Relaxed structures: KZnCO3F

In KZnCO3F, every K atom was replaced by Na or Rb. Each began in the structure of KZnCO3F, and the atoms and the lattice relaxed within its symmetry.

KZnCO3F (P-6m2), unstable to distortion according to a learned potential, relaxed in PBE+D3 (Quantum ESPRESSO):
{"group": "P-6m2", "cell": {"a": 5.042, "c": 4.099}, "sites": [["C", "1b", 0, 0, 0.5], ["F", "1c", "1/3", "2/3", 0], ["K", "1e", "2/3", "1/3", 0], ["O", "3k", 0.2948, 0.1474, 0.5], ["Zn", "1d", "1/3", "2/3", 0.5]]}

NaZnCO3F (P-6m2), unstable to distortion according to a learned potential, relaxed in LDA (VASP):
{"group": "P-6m2", "cell": {"a": 4.806, "c": 3.754}, "sites": [["C", "1b", 0, 0, 0.5], ["F", "1c", "1/3", "2/3", 0], ["Na", "1e", "2/3", "1/3", 0], ["O", "3k", 0.3076, 0.1538, 0.5], ["Zn", "1d", "1/3", "2/3", 0.5]]}

NaZnCO3F (P-6m2), unstable to distortion according to a learned potential, relaxed in PBE+D3 (Quantum ESPRESSO):
{"group": "P-6m2", "cell": {"a": 4.936, "c": 3.854}, "sites": [["C", "1b", 0, 0, 0.5], ["F", "1c", "1/3", "2/3", 0], ["Na", "1e", "2/3", "1/3", 0], ["O", "3k", 0.3016, 0.1508, 0.5], ["Zn", "1d", "1/3", "2/3", 0.5]]}

RbZnCO3F (P-6m2), unstable to distortion according to a learned potential, relaxed in LDA (VASP):
{"group": "P-6m2", "cell": {"a": 4.926, "c": 4.2}, "sites": [["C", "1b", 0, 0, 0.5], ["F", "1c", "1/3", "2/3", 0], ["O", "3k", 0.2992, 0.1496, 0.5], ["Rb", "1e", "2/3", "1/3", 0], ["Zn", "1d", "1/3", "2/3", 0.5]]}

RbZnCO3F (P-6m2), unstable to distortion according to a learned potential, relaxed in PBE+D3 (Quantum ESPRESSO):
{"group": "P-6m2", "cell": {"a": 5.098, "c": 4.291}, "sites": [["C", "1b", 0, 0, 0.5], ["F", "1c", "1/3", "2/3", 0], ["O", "3k", 0.2915, 0.1458, 0.5], ["Rb", "1e", "2/3", "1/3", 0], ["Zn", "1d", "1/3", "2/3", 0.5]]}

RbZnCO3F (P-6m2), held on the lattice of KZnCO3F, relaxed in r2SCAN (VASP):
{"group": "P-6m2", "cell": {"a": 4.976, "c": 4.066}, "sites": [["C", "1b", 0, 0, 0.5], ["F", "1c", "1/3", "2/3", 0], ["O", "3k", 0.2959, 0.148, 0.5], ["Rb", "1e", "2/3", "1/3", 0], ["Zn", "1d", "1/3", "2/3", 0.5]]}

RbZnCO3F (P-6m2), held on the lattice of KZnCO3F, relaxed in LDA (VASP):
{"group": "P-6m2", "cell": {"a": 4.89, "c": 3.998}, "sites": [["C", "1b", 0, 0, 0.5], ["F", "1c", "1/3", "2/3", 0], ["O", "3k", 0.3, 0.15, 0.5], ["Rb", "1e", "2/3", "1/3", 0], ["Zn", "1d", "1/3", "2/3", 0.5]]}

RbZnCO3F (P-6m2), held on the lattice of KZnCO3F, relaxed in PBE+D3 (Quantum ESPRESSO):
{"group": "P-6m2", "cell": {"a": 5.042, "c": 4.099}, "sites": [["C", "1b", 0, 0, 0.5], ["F", "1c", "1/3", "2/3", 0], ["O", "3k", 0.2935, 0.1467, 0.5], ["Rb", "1e", "2/3", "1/3", 0], ["Zn", "1d", "1/3", "2/3", 0.5]]}
